Relaxed structures: Ti3Cu3S8

In Ti3Cu3S8, a fraction x of the Cu atoms was replaced by Ag. Every composition used one cell of 14 atoms with 3 of these sites, and the atoms and the lattice relaxed.

Ti3Cu3S8 (R-3m), relaxed in LDA (VASP):
{"group": "R-3m", "cell": {"a": 6.835, "c": 17.268}, "sites": [["Cu", "3a", 0, 0, 0], ["Cu", "6c", 0, 0, 0.3756], ["S", "6c", 0, 0, 0.2471], ["S", "18h", 0.0152, 0.5076, 0.752], ["Ti", "9d", 0, 0.5, 0.5]]}

Ti3Cu3S8 (R-3m), relaxed in N12 (VASP):
{"group": "R-3m", "cell": {"a": 6.89, "c": 17.383}, "sites": [["Cu", "3a", 0, 0, 0], ["Cu", "6c", 0, 0, 0.377], ["S", "6c", 0, 0, 0.2463], ["S", "18h", 0.0174, 0.5087, 0.7537], ["Ti", "9d", 0, 0.5, 0.5]]}

Ti3Cu3S8 (R-3m), relaxed in HISS+SOC (our DFT code):
{"group": "R-3m", "cell": {"a": 7.017, "c": 17.474}, "sites": [["Cu", "3a", 0, 0, 0], ["Cu", "6c", 0, 0, 0.3795], ["S", "6c", 0, 0, 0.2454], ["S", "18h", 0.0191, 0.5095, 0.7552], ["Ti", "9d", 0, 0.5, 0.5]]}

Ti3Cu3S8 (R-3m), relaxed in HSE06 (our DFT code):
{"group": "R-3m", "cell": {"a": 7.019, "c": 17.545}, "sites": [["Cu", "3a", 0, 0, 0], ["Cu", "6c", 0, 0, 0.379], ["S", "6c", 0, 0, 0.2457], ["S", "18h", 0.0188, 0.5094, 0.7549], ["Ti", "9d", 0, 0.5, 0.5]]}

Ti3Cu2AgS8 (R-3m), relaxed in LDA (VASP):
{"group": "R-3m", "cell": {"a": 6.885, "c": 17.583}, "sites": [["Ag", "3a", 0, 0, 0], ["Cu", "6c", 0, 0, 0.3737], ["S", "6c", 0, 0, 0.2468], ["S", "18h", 0.005, 0.5025, 0.7569], ["Ti", "9d", 0, 0.5, 0.5]]}

Ti3Cu2AgS8 (R-3m), relaxed in N12 (VASP):
{"group": "R-3m", "cell": {"a": 6.935, "c": 17.772}, "sites": [["Ag", "3a", 0, 0, 0], ["Cu", "6c", 0, 0, 0.3751], ["S", "6c", 0, 0, 0.2459], ["S", "18h", 0.0078, 0.5039, 0.7587], ["Ti", "9d", 0, 0.5, 0.5]]}

Ti3Cu2AgS8 (R-3m), relaxed in HISS+SOC (our DFT code):
{"group": "R-3m", "cell": {"a": 7.055, "c": 17.927}, "sites": [["Ag", "3a", 0, 0, 0], ["Cu", "6c", 0, 0, 0.3772], ["S", "6c", 0, 0, 0.2446], ["S", "18h", 0.0107, 0.5054, 0.7601], ["Ti", "9d", 0, 0.5, 0.5]]}

Ti3Cu2AgS8 (R-3m), relaxed in HSE06 (our DFT code):
{"group": "R-3m", "cell": {"a": 7.059, "c": 17.985}, "sites": [["Ag", "3a", 0, 0, 0], ["Cu", "6c", 0, 0, 0.377], ["S", "6c", 0, 0, 0.245], ["S", "18h", 0.0103, 0.5051, 0.7598], ["Ti", "9d", 0, 0.5, 0.5]]}

Ti3CuAg2S8 (R-3m), relaxed in N12 (VASP):
{"group": "R-3m", "cell": {"a": 7.065, "c": 18.104}, "sites": [["Ag", "6c", 0, 0, 0.3758], ["Cu", "3a", 0, 0, 0], ["S", "6c", 0, 0, 0.2403], ["S", "18h", 0.036, 0.518, 0.7564], ["Ti", "9d", 0, 0.5, 0.5]]}

Ti3CuAg2S8 (R-3m), relaxed in r2SCAN (our DFT code):
{"group": "R-3m", "cell": {"a": 7.196, "c": 18.151}, "sites": [["Ag", "6c", 0, 0, 0.3771], ["Cu", "3a", 0, 0, 0], ["S", "6c", 0, 0, 0.2406], ["S", "18h", 0.0352, 0.5176, 0.7559], ["Ti", "9d", 0, 0.5, 0.5]]}

Ti3CuAg2S8 (R-3m), relaxed in HISS+SOC (our DFT code):
{"group": "R-3m", "cell": {"a": 7.18, "c": 18.237}, "sites": [["Ag", "6c", 0, 0, 0.377], ["Cu", "3a", 0, 0, 0], ["S", "6c", 0, 0, 0.2397], ["S", "18h", 0.0355, 0.5177, 0.7581], ["Ti", "9d", 0, 0.5, 0.5]]}

Ti3Ag3S8 (R-3m), relaxed in N12 (VASP):
{"group": "R-3m", "cell": {"a": 7.061, "c": 18.751}, "sites": [["Ag", "3a", 0, 0, 0], ["Ag", "6c", 0, 0, 0.3703], ["S", "6c", 0, 0, 0.2392], ["S", "18h", 0.0251, 0.5126, 0.7617], ["Ti", "9d", 0, 0.5, 0.5]]}

Ti3Ag3S8 (R-3m), relaxed in HISS+SOC (our DFT code):
{"group": "R-3m", "cell": {"a": 7.165, "c": 18.96}, "sites": [["Ag", "3a", 0, 0, 0], ["Ag", "6c", 0, 0, 0.3705], ["S", "6c", 0, 0, 0.2383], ["S", "18h", 0.0256, 0.5128, 0.7634], ["Ti", "9d", 0, 0.5, 0.5]]}

Ti3Ag3S8 (R-3m), relaxed in LDA (CP2K):
{"group": "R-3m", "cell": {"a": 7.006, "c": 18.535}, "sites": [["Ag", "3a", 0, 0, 0], ["Ag", "6c", 0, 0, 0.3701], ["S", "6c", 0, 0, 0.2401], ["S", "18h", 0.0233, 0.5116, 0.7601], ["Ti", "9d", 0, 0.5, 0.5]]}
